Relaxed structures: Pb7SSe4Te2

In Pb7SSe4Te2, every Pb atom was replaced by Cd or Sn. Each began in the structure of Pb7SSe4Te2, and the atoms and the lattice relaxed within its symmetry.

Cd7SSe4Te2 (R-3m), unstable to distortion according to a learned potential, relaxed in PBEsol (VASP):
{"group": "R-3m", "cell": {"a": 4.012, "c": 70.15}, "sites": [["Cd", "3a", 0, 0, 0], ["Cd", "6c", 0, 0, 0.1455], ["Cd", "6c", 0, 0, 0.2874], ["Cd", "6c", 0, 0, 0.4329], ["S", "3b", 0, 0, 0.5], ["Se", "6c", 0, 0, 0.2112], ["Se", "6c", 0, 0, 0.3565], ["Te", "6c", 0, 0, 0.0727]]}

Sn7SSe4Te2 (R-3m), relaxed in PBEsol (VASP):
{"group": "R-3m", "cell": {"a": 4.258, "c": 72.75}, "sites": [["S", "3b", 0, 0, 0.5], ["Se", "6c", 0, 0, 0.2111], ["Se", "6c", 0, 0, 0.3565], ["Sn", "3a", 0, 0, 0], ["Sn", "6c", 0, 0, 0.1455], ["Sn", "6c", 0, 0, 0.287], ["Sn", "6c", 0, 0, 0.4324], ["Te", "6c", 0, 0, 0.0727]]}

Sn7SSe4Te2 (R-3m), held on the lattice of Pb7SSe4Te2, relaxed in r2SCAN (VASP):
{"group": "R-3m", "cell": {"a": 4.42, "c": 75.724}, "sites": [["S", "3b", 0, 0, 0.5], ["Se", "6c", 0, 0, 0.2115], ["Se", "6c", 0, 0, 0.3565], ["Sn", "3a", 0, 0, 0], ["Sn", "6c", 0, 0, 0.1452], ["Sn", "6c", 0, 0, 0.2869], ["Sn", "6c", 0, 0, 0.4321], ["Te", "6c", 0, 0, 0.0725]]}

Sn7SSe4Te2 (R-3m), held on the lattice of Pb7SSe4Te2, relaxed in PBEsol (VASP):
{"group": "R-3m", "cell": {"a": 4.363, "c": 74.763}, "sites": [["S", "3b", 0, 0, 0.5], ["Se", "6c", 0, 0, 0.2114], ["Se", "6c", 0, 0, 0.3565], ["Sn", "3a", 0, 0, 0], ["Sn", "6c", 0, 0, 0.1453], ["Sn", "6c", 0, 0, 0.287], ["Sn", "6c", 0, 0, 0.4322], ["Te", "6c", 0, 0, 0.0726]]}
